NdV6Co6 (P6/mmm)

The starting structure is that of LuMn6Sn6 (P6/mmm), with Lu replaced by Nd, Mn replaced by Co, and Sn replaced by V.

Method
VASP relaxed the atoms and the lattice in PBE, with PBE PAW potentials (V_pv, Co, Nd_3), a 520 eV cutoff, Gaussian smearing of 0.1 eV and 6×6×3 k-points along the computed cell's own vectors. The spins are collinear and spin–orbit coupling is left out, so no moment has an orbital part. An atom's moment is the part within a sphere round it, so the atoms' moments needn't add up to the cell's.

Computing times, on virtual CPUs of a shared Intel Xeon server
Method | k-points | Work | Runs | Total CPU time
PBE (VASP) | 6×6×3 | 1 cell of 13 atoms, relaxed | 7 | 7.1 h
A total includes any relaxation, mostly from another method's geometry, and further runs for band edges, spin states, other properties or references, whose cells and meshes can differ.

The 4f electrons of Nd are frozen in the core, as in Nd³⁺, so no computed moment includes theirs. By Hund's rules the free ion has 3.27 μB, from spin and orbit together, and a crystal's field can lower that. The PBE formation energy is against the pure elements, each relaxed by the same method, and has no fitted corrections. In a test on known compounds, such values lay typically 0.05 eV per atom from measured enthalpies, and over 0.18 in one case of ten. It doesn't show whether the crystal is stable against other compounds.

Results
Property | Method and value
Net spin moment of the 13-atom cell, without the 4f electrons of Nd | PBE gives 0.00 μB
Formation energy | PBE gives −0.088 eV/atom
Volume | PBE gives 13.02 Å³ per atom

In PBE the state given has no atom with a moment of 0.1 μB or more, and no gap or one of under 0.1 eV. Its spins started with sizes of 2.5 μB on V and 2.5 μB on Co. The crystal was first relaxed from a start with parallel spins, and two other patterns of signs were then tried at that geometry. Both ended with much the same moments as the first. An order that wasn't tried may lie lower. The relaxation kept the symmetry of the atoms and their starting spins. Any distortions of under 0.02 Å were then averaged out.

Structure
The crystal is hexagonal, P6/mmm (No. 191), with a = 4.874 Å, c = 8.224 Å. These and the sites are of the conventional cell, and the computed one has 13 atoms.

Element | Site | Position | Spin moment in PBE, without the 4f electrons of Nd (μB)
V | 2c | 1/3, 2/3, 0 | 0.00
V | 2d | 1/3, 2/3, 1/2 | 0.00
V | 2e | 0, 0, 0.3609 | 0.00
Co | 6i | 0, 1/2, 0.2498 | 0.00
Nd | 1a | 0, 0, 0 | 0.00